CuZn4O5 (I-4m2)

CuZn4O5 was derived from MgZn4O5 (I-4m2; itself made from ZnO by substitution) by replacing Mg by Cu.

Method
r2SCAN: meta-GGA DFT (VASP), gave the structure
PBEsol: plane-wave DFT (VASP), relaxed for itself
SevenNet-0: machine-learned potential, relaxed for itself

Computing times, on virtual CPUs of a shared Intel Xeon server
Method | k-points | One run
r2SCAN (VASP) | 10×10×10 | 4.6 min on 16 CPUs
PBEsol (VASP) | 10×10×10 | 4.1 min on 4 CPUs
LAK (VASP) | 10×10×10 | 22 min on 8 CPUs
SevenNet-0 | n/a | under 1 s on 1 CPU
One run is the wall time to compute the 10-atom cell from scratch, at fixed geometry with those k-points, plus any analysis of its bands, orbitals and charges, which differs between methods.

r2SCAN often misses the gap of magnetic compounds like this one. The density of states is a broadened average over interpolated bands, and can be 20% or more from the value at the Fermi level itself. The spins were started parallel, and another order may lie lower.

Properties
Formation energy (eV/atom): r2SCAN gives −1.413, PBEsol gives −1.254, SevenNet-0 gives −1.247
Spin moment per atom (μB): r2SCAN gives 0.10, PBEsol gives 0.10
Volume per atom (Å³): r2SCAN gives 11.77, PBEsol gives 11.72, SevenNet-0 gives 12.28
Bulk modulus (GPa): SevenNet-0 gives 131
Density of states at E_F (states/eV per atom): r2SCAN gives 0.21, PBEsol gives 0.30

It has no band gap in r2SCAN, and the states at the Fermi level are mainly Cu d and O p.

Stability
At 0 K, SevenNet-0 finds no imaginary vibration in a supercell of 40 atoms.

Structure
The crystal is tetragonal (I-4m2). Its primitive cell in extended XYZ format, in Å:
10
Lattice="0 -3.2 0 0 0 3.2 -11.4939 -1.6 -1.6" pbc="T T T"
O -8.054 -3.2 1.6
O -5.747 -1.6 0
O -3.44 -3.2 1.6
O -1.145 -1.6 0
O -10.349 -1.6 0
Cu 0 0 0
Zn -9.214 -3.2 0
Zn -6.9 -1.6 1.6
Zn -4.594 -3.2 0
Zn -2.28 -1.6 1.6